Relaxed structures: WPt3

Biaxial strain was applied to WPt3 in the (001) plane. Positive strain is tensile. The atoms and the rest of the lattice relaxed, so that the only stress is the imposed one.

WPt3 (I4/mmm), relaxed in PBE (our DFT code):
{"group": "I4/mmm", "cell": {"a": 3.919, "c": 8.078}, "sites": [["Pt", "2b", 0, 0, 0.5], ["Pt", "4d", 0, 0.5, 0.25], ["W", "2a", 0, 0, 0]]}

WPt3 (I4/mmm), relaxed in RPBE (SIESTA):
{"group": "I4/mmm", "cell": {"a": 3.933, "c": 8.118}, "sites": [["Pt", "2b", 0, 0, 0.5], ["Pt", "4d", 0, 0.5, 0.25], ["W", "2a", 0, 0, 0]]}

WPt3 (I4/mmm), -0.75% biaxial strain in the (001) plane, relaxed in PBE (our DFT code):
{"group": "I4/mmm", "cell": {"a": 3.89, "c": 8.15}, "sites": [["Pt", "2b", 0, 0, 0.5], ["Pt", "4d", 0, 0.5, 0.25], ["W", "2a", 0, 0, 0]]}

WPt3 (I4/mmm), -0.75% biaxial strain in the (001) plane, relaxed in r2SCAN (our DFT code):
{"group": "I4/mmm", "cell": {"a": 3.86, "c": 8.11}, "sites": [["Pt", "2b", 0, 0, 0.5], ["Pt", "4d", 0, 0.5, 0.25], ["W", "2a", 0, 0, 0]]}

WPt3 (I4/mmm), -1.5% biaxial strain in the (001) plane, relaxed in PBE (our DFT code):
{"group": "I4/mmm", "cell": {"a": 3.86, "c": 8.22}, "sites": [["Pt", "2b", 0, 0, 0.5], ["Pt", "4d", 0, 0.5, 0.25], ["W", "2a", 0, 0, 0]]}

WPt3 (I4/mmm), -1.5% biaxial strain in the (001) plane, relaxed in r2SCAN (our DFT code):
{"group": "I4/mmm", "cell": {"a": 3.83, "c": 8.182}, "sites": [["Pt", "2b", 0, 0, 0.5], ["Pt", "4d", 0, 0.5, 0.25], ["W", "2a", 0, 0, 0]]}

WPt3 (I4/mmm), -2.25% biaxial strain in the (001) plane, relaxed in PBE (our DFT code):
{"group": "I4/mmm", "cell": {"a": 3.831, "c": 8.29}, "sites": [["Pt", "2b", 0, 0, 0.5], ["Pt", "4d", 0, 0.5, 0.25], ["W", "2a", 0, 0, 0]]}

WPt3 (I4/mmm), -2.25% biaxial strain in the (001) plane, relaxed in r2SCAN (our DFT code):
{"group": "I4/mmm", "cell": {"a": 3.801, "c": 8.253}, "sites": [["Pt", "2b", 0, 0, 0.5], ["Pt", "4d", 0, 0.5, 0.25], ["W", "2a", 0, 0, 0]]}

WPt3 (I4/mmm), -2.25% biaxial strain in the (001) plane, relaxed in RPBE (SIESTA):
{"group": "I4/mmm", "cell": {"a": 3.844, "c": 8.335}, "sites": [["Pt", "2b", 0, 0, 0.5], ["Pt", "4d", 0, 0.5, 0.25], ["W", "2a", 0, 0, 0]]}

WPt3 (I4/mmm), -2.25% biaxial strain in the (001) plane, other dimensions held, relaxed in PBE (our DFT code):
{"group": "I4/mmm", "cell": {"a": 3.831, "c": 8.078}, "sites": [["Pt", "2b", 0, 0, 0.5], ["Pt", "4d", 0, 0.5, 0.25], ["W", "2a", 0, 0, 0]]}

WPt3 (I4/mmm), -2.25% biaxial strain in the (001) plane, other dimensions held, relaxed in r2SCAN (our DFT code):
{"group": "I4/mmm", "cell": {"a": 3.801, "c": 8.036}, "sites": [["Pt", "2b", 0, 0, 0.5], ["Pt", "4d", 0, 0.5, 0.25], ["W", "2a", 0, 0, 0]]}
